Relaxed structures: TlGeI3

In TlGeI3, one Tl atom in 8 was replaced by Mg or Pb. All runs used one cell of 40 atoms, in which the atoms and the lattice relaxed.

TlGeI3 (Pnma), relaxed in r2SCAN (our DFT code):
{"group": "Pnma", "cell": {"a": 10.433, "b": 4.407, "c": 16.338}, "sites": [["Ge", "4c", 0.1636, 0.25, 0.4396], ["I", "4c", 0.0146, 0.25, 0.6131], ["I", "4c", 0.1659, 0.25, 0.009], ["I", "4c", 0.2121, 0.75, 0.7856], ["Tl", "4c", 0.0486, 0.75, 0.1696]]}

TlGeI3 (Pnma), relaxed in optPBE-vdW (VASP):
{"group": "Pnma", "cell": {"a": 10.392, "b": 4.463, "c": 16.585}, "sites": [["Ge", "4c", 0.1629, 0.25, 0.4402], ["I", "4c", 0.0202, 0.25, 0.6125], ["I", "4c", 0.1644, 0.25, 0.0082], ["I", "4c", 0.2113, 0.75, 0.7846], ["Tl", "4c", 0.0553, 0.75, 0.1716]]}

TlGeI3 (Pnma), relaxed in r2SCAN+rVV10 (our DFT code):
{"group": "Pnma", "cell": {"a": 10.145, "b": 4.363, "c": 16.207}, "sites": [["Ge", "4c", 0.1624, 0.75, 0.4405], ["I", "4c", 0.0212, 0.75, 0.6138], ["I", "4c", 0.1637, 0.75, 0.0083], ["I", "4c", 0.2097, 0.25, 0.7846], ["Tl", "4c", 0.0601, 0.25, 0.1718]]}

TlGeI3 (Pnma), relaxed in LDA (CP2K):
{"group": "Pnma", "cell": {"a": 9.886, "b": 4.3, "c": 15.891}, "sites": [["Ge", "4c", 0.1628, 0.75, 0.4413], ["I", "4c", 0.0245, 0.75, 0.6138], ["I", "4c", 0.1597, 0.75, 0.0083], ["I", "4c", 0.2093, 0.25, 0.7811], ["Tl", "4c", 0.0572, 0.25, 0.1728]]}

Mg substituting for Tl in TlGeI3 (Pnma), 1 in 8, relaxed in r2SCAN (our DFT code) (doubtful: the result may have an error that comes from the set-up or the analysis):
40
Lattice="0 -9.0696 0 10.2931 0 0.0535 0.0858 4.5348 16.406" pbc="T T T"
I 8.619 -3.401 0.244
I 8.601 -7.936 0.299
Ge 3.486 -7.936 1.011
Ge 3.505 -3.401 0.983
I 5.317 -5.679 1.892
I 5.317 -1.123 1.892
Tl 9.786 -5.671 2.788
Tl 9.786 -1.131 2.788
I 2.118 -7.936 3.538
I 2.112 -3.401 3.519
I 7.333 -3.401 4.825
I 7.189 1.134 4.969
Tl 4.531 -5.579 5.285
Tl 4.531 -1.223 5.285
I 10.304 -5.547 6.536
I 10.304 -1.255 6.536
Ge 8.626 -3.401 7.28
Ge 8.459 1.134 7.51
I 3.22 1.134 7.572
I 3.456 -3.401 7.925
I 6.728 -5.949 8.759
I 6.728 -0.853 8.759
Ge 1.73 -5.596 9.089
Ge 1.73 -1.206 9.089
Mg 4.877 1.134 9.819
I 0.063 1.134 10.097
I 0.088 -3.401 10.186
Tl 6.193 -3.401 11.282
I 3.556 -5.892 11.381
I 3.556 -0.91 11.381
I 8.36 -1.108 13.059
I 8.36 3.375 13.059
Tl 0.653 1.134 13.691
Tl 0.485 -3.401 13.903
I 5.127 -3.401 14.629
I 5.16 1.134 14.655
Ge 6.949 -1.101 15.524
Ge 6.949 3.368 15.524
I 1.843 -1.116 16.314
I 1.843 3.383 16.314

Mg substituting for Tl in TlGeI3 (Pnma), 1 in 8, relaxed in PBEsol (our DFT code) (doubtful: the result may have an error that comes from the set-up or the analysis):
40
Lattice="0 -8.8567 0 9.9568 0 0.0482 0.0765 4.4284 16.0472" pbc="T T T"
I 8.365 -3.321 0.227
I 8.334 -7.75 0.268
Ge 3.38 -3.321 0.942
Ge 3.36 -7.75 0.962
I 5.195 -5.536 1.847
I 5.195 -1.106 1.847
Tl 9.393 -5.544 2.808
Tl 9.393 -1.099 2.808
I 2.028 -7.75 3.523
I 2.02 -3.321 3.509
I 7.083 -3.321 4.696
I 7.012 1.107 4.736
Tl 4.396 -5.456 5.139
Tl 4.396 -1.187 5.139
I 0.051 -5.446 6.326
I 0.051 -1.197 6.326
Ge 8.29 -3.321 7.246
Ge 8.286 1.107 7.301
I 3.123 1.107 7.426
I 3.38 -3.321 7.746
I 6.521 -5.738 8.51
I 6.521 -0.905 8.51
Ge 1.682 -5.474 8.858
Ge 1.682 -1.169 8.858
Mg 4.77 1.107 9.689
I 9.956 1.107 9.915
I 9.924 -3.321 9.968
Tl 6.027 -3.321 11.024
I 3.437 -5.723 11.206
I 3.437 -0.919 11.206
I 8.097 -1.064 12.715
I 8.097 3.279 12.715
Tl 0.67 1.107 13.398
Tl 0.48 -3.321 13.541
I 4.883 -3.321 14.3
I 4.904 1.107 14.322
Ge 6.704 -1.084 15.205
Ge 6.704 3.298 15.205
I 1.718 -1.102 15.973
I 1.718 3.316 15.973

Mg substituting for Tl in TlGeI3 (Pnma), 1 in 8, relaxed in optPBE-vdW (VASP) (doubtful: the result may have an error that comes from the set-up or the analysis):
40
Lattice="0 -9.1553 0 10.2197 0 0.0827 0.1305 4.5776 16.6309" pbc="T T T"
I 8.573 -3.433 0.244
I 8.561 -8.011 0.266
Ge 3.451 -8.011 1.039
Ge 3.478 -3.433 0.998
I 5.337 -5.73 1.931
I 5.337 -1.137 1.931
Tl 9.556 -5.74 2.902
Tl 9.556 -1.127 2.902
I 2.044 -8.011 3.619
I 2.041 -3.433 3.577
I 7.249 -3.433 4.934
I 7.167 1.144 5.017
Tl 4.426 -5.644 5.316
Tl 4.426 -1.222 5.316
I 0.075 -5.621 6.568
I 0.075 -1.245 6.568
Ge 8.557 -3.433 7.454
Ge 8.487 1.144 7.62
I 3.263 1.144 7.742
I 3.512 -3.433 8.062
I 6.731 -5.987 8.943
I 6.731 -0.879 8.943
Ge 1.75 -5.647 9.21
Ge 1.75 -1.22 9.21
Mg 4.908 1.144 10.04
I 10.265 1.144 10.302
I 10.253 -3.433 10.38
Tl 6.264 -3.433 11.486
I 3.543 -5.945 11.6
I 3.543 -0.921 11.6
I 8.395 -1.09 13.234
I 8.395 3.379 13.234
Tl 0.888 1.144 13.831
Tl 0.652 -3.433 14.01
I 5.058 -3.433 14.835
I 5.105 1.144 14.84
Ge 6.95 -1.111 15.729
Ge 6.95 3.4 15.729
I 1.85 -1.132 16.553
I 1.85 3.421 16.553

Mg substituting for Tl in TlGeI3 (Pnma), 1 in 8, relaxed in r2SCAN+rVV10 (our DFT code) (doubtful: the result may have an error that comes from the set-up or the analysis):
40
Lattice="0 -8.9919 0 9.9298 0 0.0797 0.1255 4.496 16.2387" pbc="T T T"
I 8.353 -7.868 0.244
I 8.355 -3.372 0.241
Ge 3.368 -7.868 0.999
Ge 3.382 -3.372 0.956
I 5.207 -5.629 1.904
I 5.207 -1.115 1.904
Tl 9.206 -5.645 2.85
Tl 9.206 -1.099 2.85
I 1.958 -7.868 3.53
I 1.938 -3.372 3.473
I 7.013 -3.372 4.803
I 6.926 1.124 4.9
Tl 4.223 -5.534 5.184
Tl 4.223 -1.21 5.184
I 0.081 -5.503 6.386
I 0.081 -1.241 6.386
Ge 8.305 -3.372 7.273
Ge 8.245 1.124 7.444
I 3.166 1.124 7.562
I 3.434 -3.372 7.889
I 6.545 -5.874 8.722
I 6.545 -0.87 8.722
Ge 1.692 -5.548 8.991
Ge 1.692 -1.196 8.991
Mg 4.768 1.124 9.859
I 9.938 -3.372 10.133
I 9.963 1.124 10.075
Tl 6.129 -3.372 11.21
I 3.419 -5.807 11.373
I 3.419 -0.937 11.373
I 8.198 -1.08 12.921
I 8.198 3.328 12.921
Tl 0.94 1.124 13.493
Tl 0.739 -3.372 13.643
I 4.921 -3.372 14.465
I 4.968 1.124 14.472
Ge 6.778 -1.095 15.367
Ge 6.778 3.343 15.367
I 1.8 -1.114 16.154
I 1.8 3.362 16.154

Mg substituting for Tl in TlGeI3 (Pnma), 1 in 8, relaxed in HSE06 (our DFT code) (doubtful: the result may have an error that comes from the set-up or the analysis):
40
Lattice="0 -9.1098 0 10.5999 0 -0.04 -0.0611 4.5549 16.4859" pbc="T T T"
I 8.827 -3.416 0.206
I 8.795 -7.971 0.299
Ge 3.602 -7.971 0.964
Ge 3.635 -3.416 0.957
I 5.393 -5.704 1.835
I 5.393 -1.128 1.835
Tl 10.316 -5.679 2.567
Tl 10.316 -1.154 2.567
I 2.248 -7.971 3.471
I 2.274 -3.416 3.488
I 7.472 -3.416 4.869
I 7.33 1.139 5.005
Tl 4.718 -5.614 5.31
Tl 4.718 -1.218 5.31
I 10.454 -5.538 6.517
I 10.454 -1.294 6.517
Ge 8.799 -3.416 7.274
I 3.189 1.139 7.532
Ge 8.583 1.139 7.504
I 3.395 -3.416 7.866
I 6.819 -6.001 8.698
I 6.819 -0.831 8.698
Ge 1.718 -5.619 9.104
Ge 1.718 -1.213 9.104
Mg 4.925 1.139 9.702
I 0.086 1.139 10.16
I 0.179 -3.416 10.289
I 3.65 -5.945 11.277
Tl 6.179 -3.416 11.294
I 3.65 -0.887 11.277
I 8.369 -1.129 13.099
I 8.369 3.406 13.099
Tl 0.26 1.139 13.871
Tl 0.168 -3.416 14.107
I 5.205 -3.416 14.685
I 5.232 1.139 14.723
Ge 6.973 -1.105 15.571
Ge 6.973 3.382 15.571
I 1.786 -1.118 16.348
I 1.786 3.395 16.348

Mg substituting for Tl in TlGeI3 (Pnma), 1 in 8, relaxed in LDA (CP2K) (doubtful: the result may have an error that comes from the set-up or the analysis):
40
Lattice="0 -8.785 0 9.7869 0 0.0539 0.0851 4.3925 15.8726" pbc="T T T"
I 8.232 -7.687 0.237
I 8.259 -3.294 0.207
Ge 3.336 -3.294 0.948
Ge 3.318 -7.687 0.976
I 5.154 -5.491 1.851
I 5.154 -1.098 1.851
Tl 9.21 -5.5 2.767
Tl 9.21 -1.088 2.767
I 1.992 -7.687 3.527
I 1.981 -3.294 3.506
I 6.961 -3.294 4.582
I 6.886 1.098 4.637
Tl 4.318 -5.418 5.116
Tl 4.318 -1.171 5.116
I 0.088 -5.439 6.216
I 0.088 -1.15 6.216
Ge 8.148 -3.294 7.12
Ge 8.142 1.098 7.201
I 3.093 1.098 7.405
I 3.353 -3.294 7.707
I 6.398 -5.645 8.413
I 6.398 -0.944 8.413
Ge 1.625 -5.427 8.79
Ge 1.625 -1.162 8.79
Mg 4.716 1.098 9.722
I 9.726 1.098 9.834
I 9.692 -3.294 9.872
Tl 5.904 -3.294 10.905
I 3.299 -5.637 11.189
I 3.299 -0.951 11.189
I 7.993 -1.053 12.534
I 7.993 3.25 12.534
Tl 0.78 1.098 13.2
Tl 0.563 -3.294 13.335
I 4.775 -3.294 14.12
I 4.805 1.098 14.128
Ge 6.614 -1.078 15.011
Ge 6.614 3.274 15.011
I 1.691 -1.095 15.794
I 1.691 3.291 15.794

Pb substituting for Tl in TlGeI3 (Pnma), 1 in 8, relaxed in r2SCAN (our DFT code):
40
Lattice="0 -8.9202 0 10.4432 0 -0.0159 -0.0258 4.4601 16.1913" pbc="T T T"
I 8.705 -7.805 0.126
I 8.713 -3.345 0.123
Ge 3.534 -7.805 0.991
Ge 3.517 -3.345 0.967
I 5.384 -5.57 1.807
I 5.384 -1.12 1.807
Tl 9.993 -5.587 2.641
Tl 9.993 -1.104 2.641
I 2.234 -7.805 3.533
I 2.236 -3.345 3.473
I 7.433 -3.345 4.628
I 7.402 1.115 4.651
Tl 4.748 -5.558 5.293
Tl 4.748 -1.133 5.293
I 0.116 -5.523 6.307
I 0.116 -1.167 6.307
Ge 8.754 -3.345 7.092
Ge 8.659 1.115 7.195
I 3.5 -3.345 7.944
I 3.521 1.115 7.971
I 6.945 -5.665 8.35
I 6.945 -1.025 8.35
Ge 1.665 -5.523 9.02
Ge 1.665 -1.167 9.02
I 10.351 -3.345 9.948
I 10.346 1.115 9.905
Pb 5.298 1.115 10.63
Tl 5.844 -3.345 10.921
I 3.076 -5.627 11.552
I 3.076 -1.063 11.552
I 8.159 -1.091 12.64
I 8.159 3.322 12.64
Tl 0.411 1.115 13.486
Tl 0.356 -3.345 13.561
I 5.082 1.115 14.287
I 5.047 -3.345 14.382
Ge 6.891 -1.105 15.179
Ge 6.891 3.335 15.179
I 1.727 -1.119 16.059
I 1.727 3.349 16.059

Pb substituting for Tl in TlGeI3 (Pnma), 1 in 8, relaxed in PBEsol (our DFT code):
40
Lattice="0 -8.7334 0 10.0336 0 -0.0183 -0.029 4.3667 15.8766" pbc="T T T"
I 8.4 -7.642 0.064
I 8.394 -3.275 0.096
Ge 3.369 -7.642 0.915
Ge 3.349 -3.275 0.922
I 5.227 -5.454 1.758
I 5.227 -1.096 1.758
Tl 9.513 -5.466 2.676
Tl 9.513 -1.084 2.676
I 2.102 -7.642 3.479
I 2.113 -3.275 3.456
I 7.112 -3.275 4.504
I 7.135 1.092 4.475
Tl 4.525 -5.465 5.193
Tl 4.525 -1.085 5.193
I 0.188 -5.443 6.167
I 0.188 -1.107 6.167
Ge 8.384 -3.275 7.043
Ge 8.399 1.092 7.035
I 3.418 -3.275 7.762
I 3.475 1.092 7.882
I 6.667 -5.504 8.166
I 6.667 -1.046 8.166
Ge 1.651 -5.447 8.808
Ge 1.651 -1.103 8.808
I 9.888 -3.275 9.725
I 9.892 1.092 9.697
Tl 5.571 -3.275 10.672
Pb 5.354 1.092 10.729
I 2.975 -5.516 11.385
I 2.975 -1.034 11.385
I 7.76 -1.015 12.29
I 7.76 3.198 12.29
Tl 0.398 -3.275 13.177
Tl 0.427 1.092 13.158
I 4.767 1.092 14.049
I 4.764 -3.275 14.092
Ge 6.592 -1.092 14.937
Ge 6.592 3.275 14.937
I 1.594 -1.097 15.737
I 1.594 3.28 15.737

Pb substituting for Tl in TlGeI3 (Pnma), 1 in 8, relaxed in optPBE-vdW (VASP):
40
Lattice="0 -9.0176 0 10.3676 0 -0.0171 -0.0272 4.5088 16.4371" pbc="T T T"
I 8.657 -7.89 0.071
I 8.656 -3.382 0.096
Ge 3.497 -7.89 0.99
Ge 3.478 -3.382 0.986
I 5.402 -5.63 1.823
I 5.402 -1.134 1.823
Tl 9.795 -5.647 2.738
Tl 9.795 -1.116 2.738
I 2.186 -3.382 3.544
I 2.181 -7.89 3.586
I 7.356 -3.382 4.699
I 7.363 1.127 4.686
Tl 4.63 -5.635 5.364
Tl 4.63 -1.128 5.364
I 0.189 -5.611 6.402
I 0.189 -1.152 6.402
Ge 8.669 -3.382 7.245
Ge 8.653 1.127 7.281
I 3.512 -3.382 8.058
I 3.559 1.127 8.153
I 6.906 -5.698 8.459
I 6.906 -1.065 8.459
Ge 1.682 -5.606 9.142
Ge 1.682 -1.157 9.142
I 10.238 1.127 10.047
I 10.234 -3.382 10.084
Pb 5.416 1.127 10.98
Tl 5.834 -3.382 11.066
I 3.083 -5.691 11.751
I 3.083 -1.072 11.751
I 8.064 -1.063 12.777
I 8.064 3.317 12.777
Tl 0.431 -3.382 13.688
Tl 0.485 1.127 13.656
I 4.959 1.127 14.521
I 4.938 -3.382 14.596
Ge 6.82 -1.122 15.415
Ge 6.82 3.377 15.415
I 1.683 -1.134 16.312
I 1.683 3.388 16.312

Pb substituting for Tl in TlGeI3 (Pnma), 1 in 8, relaxed in r2SCAN+rVV10 (our DFT code):
40
Lattice="0 -8.7855 0 10.1484 0 -0.0064 -0.0106 4.3927 16.0724" pbc="T T T"
I 8.492 -7.687 0.067
I 8.483 -3.295 0.103
Ge 3.428 -7.687 0.968
Ge 3.407 -3.295 0.967
I 5.303 -5.491 1.809
I 5.303 -1.098 1.809
Tl 9.545 -5.499 2.72
Tl 9.545 -1.09 2.72
I 2.132 -7.687 3.5
I 2.142 -3.295 3.475
I 7.199 -3.295 4.587
I 7.216 1.098 4.576
Tl 4.506 -5.495 5.265
Tl 4.506 -1.094 5.265
I 0.215 -5.481 6.236
I 0.215 -1.108 6.236
Ge 8.491 -3.295 7.098
Ge 8.503 1.098 7.115
I 3.45 -3.295 7.88
I 3.501 1.098 7.989
I 6.769 -5.535 8.265
I 6.769 -1.054 8.265
Ge 1.651 -5.472 8.945
Ge 1.651 -1.117 8.945
I 10.003 1.098 9.842
I 9.993 -3.295 9.868
Tl 5.691 -3.295 10.807
Pb 5.395 1.098 10.811
I 2.99 -5.535 11.514
I 2.99 -1.055 11.514
I 7.909 -1.038 12.49
I 7.909 3.235 12.49
Tl 0.517 -3.295 13.338
Tl 0.521 1.098 13.326
I 4.855 1.098 14.192
I 4.845 -3.295 14.252
Ge 6.698 -1.1 15.085
Ge 6.698 3.297 15.085
I 1.659 -1.099 15.95
I 1.659 3.296 15.95

Pb substituting for Tl in TlGeI3 (Pnma), 1 in 8, relaxed in HSE06 (our DFT code):
40
Lattice="0 -8.7064 0 10.8351 0 -0.0127 -0.0218 4.3532 16.2629" pbc="T T T"
I 9 -7.618 0.11
I 9.008 -3.265 0.123
Ge 3.654 -7.618 0.98
Ge 3.63 -3.265 0.959
I 5.515 -5.434 1.806
I 5.515 -1.096 1.806
Tl 10.549 -5.448 2.667
Tl 10.549 -1.082 2.667
I 2.385 -3.265 3.44
I 2.381 -7.618 3.496
I 7.777 -3.265 4.612
I 7.755 1.088 4.613
Tl 5.183 -5.438 5.411
Tl 5.183 -1.092 5.411
I 0.127 -5.389 6.285
I 0.127 -1.141 6.285
Ge 9.103 -3.265 7.101
Ge 9.017 1.088 7.159
I 3.596 -3.265 8.076
I 3.684 1.088 8.203
I 7.283 -5.511 8.3
I 7.283 -1.019 8.3
Ge 1.718 -5.416 9.133
Ge 1.718 -1.113 9.133
I 10.685 -3.265 9.927
I 10.671 1.088 9.895
Tl 5.784 -3.265 10.924
Pb 5.474 1.088 10.922
I 2.87 -5.487 11.711
I 2.87 -1.043 11.711
I 8.45 -1.086 12.726
I 8.45 3.263 12.726
Tl 0.331 -3.265 13.517
Tl 0.325 1.088 13.492
I 5.322 1.088 14.276
I 5.298 -3.265 14.424
Ge 7.199 -1.097 15.224
Ge 7.199 3.274 15.224
I 1.802 -1.095 16.113
I 1.802 3.272 16.113

Pb substituting for Tl in TlGeI3 (Pnma), 1 in 8, relaxed in LDA (CP2K):
40
Lattice="0 -8.6526 0 9.8963 0 -0.0135 -0.0213 4.3263 15.7707" pbc="T T T"
I 8.317 -7.571 0.063
I 8.307 -3.245 0.093
Ge 3.334 -7.571 0.932
Ge 3.313 -3.245 0.942
I 5.197 -5.406 1.769
I 5.197 -1.083 1.769
Tl 9.361 -5.414 2.675
Tl 9.361 -1.076 2.675
I 2.082 -7.571 3.488
I 2.088 -3.245 3.473
I 7.027 -3.245 4.429
I 7.035 1.082 4.421
Tl 4.444 -5.411 5.158
Tl 4.444 -1.079 5.158
I 0.226 -5.403 6.108
I 0.226 -1.086 6.108
Ge 8.274 -3.245 6.968
Ge 8.285 1.082 6.976
I 3.391 -3.245 7.726
I 3.434 1.082 7.832
I 6.555 -5.441 8.097
I 6.555 -1.049 8.097
Ge 1.617 -5.393 8.771
Ge 1.617 -1.097 8.771
I 9.704 -3.245 9.677
I 9.719 1.082 9.655
Tl 5.498 -3.245 10.606
Pb 5.269 1.082 10.646
I 2.917 -5.449 11.348
I 2.917 -1.041 11.348
I 7.681 -1.013 12.19
I 7.681 3.176 12.19
Tl 0.434 -3.245 13.069
Tl 0.461 1.082 13.059
I 4.679 -3.245 13.982
I 4.683 1.082 13.952
Ge 6.519 -1.083 14.821
Ge 6.519 3.246 14.821
I 1.566 -1.084 15.641
I 1.566 3.247 15.641
